Cubic IrCoNiAl from first principles

This crystal was derived from RuCoNiAl (F-43m; itself made from Co2NiAl by substitution) by replacing Ru by Ir.

Structure relaxed by PBE in the program VASP. Also run on that structure: r2SCAN (GPAW). Relaxed separately: the machine-learned potential PET-OMat-S.

Computing times, on virtual CPUs of a shared server
Method | k-points | One run
PBE (VASP) | 12×12×12 | not given
r2SCAN (GPAW) | 12×12×12 | 9.6 min on 6 CPUs
PET-OMat-S | n/a | under 1 s on 1 CPU
One run is the wall time to compute the 4-atom cell from scratch, at fixed geometry with those k-points, plus any analysis of its bands, orbitals and charges, which differs between methods.

The plasma energy is the unscreened one, from the bands' slopes on the Fermi surface, which was sampled on a fine grid of its own, and not on the k-mesh. It is not the plasmon's energy, which is shifted by transitions between bands. Among metals that have been measured, Drude fits to optical data mostly come within 10% of such values for simple and noble metals. They are up to about 40% lower for transition metals and their compounds, and lower still for strongly correlated ones. Spin-orbit coupling can matter with Ir: in tests on metals with 5d elements, it lowered the plasma energy by 5% typically and 17% at most. Bulk IrCoNiAl was computed with parallel spins. At its relaxed geometry under PBE, one antiparallel start ends about 65 meV per magnetic atom higher, and no other order was tried.

The crystal is cubic (F-43m). Its primitive cell in extended XYZ format, in Å:
4
Lattice="0 2.9262 2.9262 2.9262 0 2.9262 2.9262 2.9262 0" pbc="T T T"
Al 0 0 0
Co 4.389 4.389 4.389
Ni 2.926 2.926 2.926
Ir 1.463 1.463 1.463

Property | Method and value
Formation energy (eV/atom) | PBE gives −0.317, PET-OMat-S gives −0.310
Spin moment per atom (μB) | PBE gives 0.56, r2SCAN gives 0.67
Volume per atom (Å³) | PBE gives 12.53, PET-OMat-S gives 12.49
Drude plasma energy (mean over directions), in eV | PBE gives 4.41

It has no band gap in PBE, and the states at the Fermi level are mainly Co d and Ni d.

At 0 K, PET-OMat-S finds no imaginary vibration in a supercell of 32 atoms.